Computed properties of NaGaBr4 (Cmcm)

This crystal was built from NaBF4 (Cmcm) by replacing F by Br, then replacing B by Ga.

We optimised the atoms and lattice with plane-wave PBE+D3(BJ) in VASP, keeping the symmetry. We then ran the hybrid PBE0 (VASP) on the result. For comparison we relaxed it with the machine-learned potential PET-OMAD-S+D3(BJ).

Computing times, on virtual CPUs of a shared server
Method | k-points | One run
PBE+D3(BJ) (VASP) | 4×4×3 | not given
r2SCAN (GPAW) | 4×4×3 | 3.6 min on 4 CPUs
PBE0 (VASP) | 2×2×1 | not given
PET-OMAD-S+D3(BJ) | n/a | under 1 s on 1 CPU
One run is the wall time to compute the 12-atom cell from scratch, at fixed geometry with those k-points, plus any analysis of its bands, orbitals and charges, which differs between methods.

A machine-learned potential finds that this structure, once disturbed, distorts and gains at least 20 meV per atom. The formation energy's elemental references include the Br2 molecule.

data_NaGaBr4
_symmetry_space_group_name_H-M 'Cmcm'
_symmetry_Int_Tables_number 63
_cell_length_a 10.297
_cell_length_b 7.472
_cell_length_c 10.369
_cell_angle_alpha 90
_cell_angle_beta 90
_cell_angle_gamma 90
loop_
_atom_site_label
_atom_site_fract_x
_atom_site_fract_y
_atom_site_fract_z
Ga1 0 0.0877 0.75
Br1 0 0.7192 0.0691
Br2 0.1841 0.0991 0.25
Na1 0 0.4093 0.25

Na has 8 Br at 2.98 to 3.55 Å; Ga has 4 Br at 2.35 to 2.37 Å.

Band gap (eV): PBE+D3(BJ) gives 3.16, PBE0 gives 5.21
Formation energy (eV/atom): PBE+D3(BJ) gives −1.280, PET-OMAD-S+D3(BJ) gives −1.287
Volume per atom (Å³): PBE+D3(BJ) gives 33.24, PET-OMAD-S+D3(BJ) gives 30.17
Harmonic-mean electron mass (m_e): PBE+D3(BJ) gives 0.541
Harmonic-mean hole mass (m_e): PBE+D3(BJ) gives 2.03

In PBE+D3(BJ) the gap is indirect; the valence edge is mainly Br p; the conduction edge is mainly Br p and Ga s.

At 0 K, PET-OMAD-S+D3(BJ) finds almost no stiffness against one strain.